Relaxed structures: Ti2Fe4InAs

In Ti2Fe4InAs, every Ti atom was replaced by Zr or Hf. Each began in the structure of Ti2Fe4InAs, and the atoms and the lattice relaxed within its symmetry.

Zr2Fe4InAs (R-3m), held on the lattice of Ti2Fe4InAs, relaxed in PBE (Quantum ESPRESSO):
{"group": "R-3m", "cell": {"a": 4.185, "c": 20.471}, "sites": [["As", "3a", 0, 0, 0], ["Fe", "6c", 0, 0, 0.1199], ["Fe", "6c", 0, 0, 0.3715], ["In", "3b", 0, 0, 0.5], ["Zr", "6c", 0, 0, 0.2504]]}
